Relaxed structures: La2Pd4ZnAl3

One point defect at a time was put into La2Pd4ZnAl3: Zn-on-Al antisite (4-fold site); La vacancy. The perfect cell has 30 atoms. Its lattice was held, and the atoms relaxed.

A neutral Zn-on-Al antisite (4-fold site) in La2Pd4ZnAl3 (C222), 30-atom cell, relaxed in r2SCAN:
{"group": "C222", "cell": {"a": 6.473, "b": 18.184, "c": 10.029}, "sites": [["Al", "4h", 0, 0.3324, 0.5], ["Al", "4k", 0.25, 0.25, 0.8813], ["Al", "8l", 0.2496, 0.417, 0.1186], ["La", "4k", 0.25, 0.25, 0.2484], ["La", "8l", 0.2487, 0.0829, 0.7483], ["Pd", "2a", 0, 0, 0], ["Pd", "2b", 0, 0.5, 0], ["Pd", "4g", 0, 0.1663, 0], ["Pd", "4g", 0, 0.3334, 0], ["Pd", "4k", 0.25, 0.25, 0.6305], ["Pd", "8l", 0.2477, 0.4149, 0.3695], ["Zn", "2c", 0, 0.5, 0.5], ["Zn", "2d", 0, 0, 0.5], ["Zn", "4h", 0, 0.1675, 0.5]]}

A neutral Zn-on-Al antisite (4-fold site) in La2Pd4ZnAl3 (C222), 30-atom cell, relaxed in PBEsol:
{"group": "C222", "cell": {"a": 6.346, "b": 18.034, "c": 10.053}, "sites": [["Al", "4h", 0, 0.3328, 0.5], ["Al", "4k", 0.25, 0.25, 0.8783], ["Al", "8l", 0.2494, 0.4167, 0.1204], ["La", "4k", 0.25, 0.25, 0.249], ["La", "8l", 0.2483, 0.0827, 0.7486], ["Pd", "2a", 0, 0, 0], ["Pd", "2b", 0, 0.5, 0], ["Pd", "4g", 0, 0.1666, 0], ["Pd", "4g", 0, 0.3331, 0], ["Pd", "4k", 0.25, 0.25, 0.6304], ["Pd", "8l", 0.2471, 0.4153, 0.3679], ["Zn", "2c", 0, 0.5, 0.5], ["Zn", "2d", 0, 0, 0.5], ["Zn", "4h", 0, 0.1665, 0.5]]}

A neutral La vacancy in La2Pd4ZnAl3 (C222), 30-atom cell, relaxed in r2SCAN:
29
Lattice="4.5774 -4.5774 0 -4.1403 -8.7177 0 0 0 -10.0293" pbc="T T T"
Pd -1.899 -10.927 -10.016
Pd -4.056 -8.764 -10.005
Pd 0.207 -8.818 -10.005
Pd -1.95 -6.654 -10.016
Pd 2.434 -6.72 -10.01
Pd 0.146 -4.432 -9.998
Al 2.416 -9.021 -8.862
Al 2.453 -4.42 -8.862
Al -1.924 -8.791 -8.679
La 0.219 -6.634 -7.531
La 0.072 -2.229 -7.531
Pd 2.289 -4.575 -6.372
Pd -1.998 -4.289 -6.372
Pd -1.924 -8.791 -6.187
Al 0.358 -13.164 -5.115
Zn -1.73 -11.09 -5.095
Al 0.37 -8.994 -5.115
Zn -2.119 -6.491 -5.095
Zn 2.434 -6.72 -4.976
Al 0.146 -4.432 -4.983
Pd 0.148 -6.717 -3.776
Pd 0.143 -2.146 -3.776
Pd 0.364 -11.079 -3.608
La -1.924 -8.791 -2.568
La 2.502 -8.939 -2.475
La 2.367 -4.502 -2.475
Al 0.232 -6.636 -1.219
Al 0.059 -2.227 -1.219
Al 0.364 -11.079 -1.06

A neutral La vacancy in La2Pd4ZnAl3 (C222), 30-atom cell, relaxed in PBEsol:
29
Lattice="4.4872 -4.4872 0 -4.1324 -8.6196 0 0 0 -10.0526" pbc="T T T"
Pd -1.939 -10.781 -10.045
Pd -4.046 -8.669 -10.038
Pd 0.15 -8.689 -10.038
Pd -1.956 -6.576 -10.045
Pd 2.362 -6.613 -10.032
Pd 0.118 -4.369 -10.02
Al 2.331 -8.88 -8.864
Al 2.393 -4.345 -8.864
Al -1.948 -8.679 -8.668
La 0.18 -6.54 -7.545
La 0.056 -2.198 -7.545
Pd 2.224 -4.504 -6.395
Pd -1.988 -4.234 -6.395
Pd -1.948 -8.679 -6.201
Al 0.272 -12.98 -5.124
Zn -1.774 -10.95 -5.103
Al 0.319 -8.865 -5.124
Zn -2.122 -6.408 -5.103
Zn 2.362 -6.613 -4.972
Al 0.118 -4.369 -4.981
Pd 0.097 -6.633 -3.78
Pd 0.139 -2.105 -3.78
Pd 0.296 -10.922 -3.6
La -1.948 -8.679 -2.578
La 2.413 -8.802 -2.485
La 2.311 -4.424 -2.485
Al 0.198 -6.534 -1.255
Al 0.039 -2.204 -1.255
Al 0.296 -10.922 -1.085
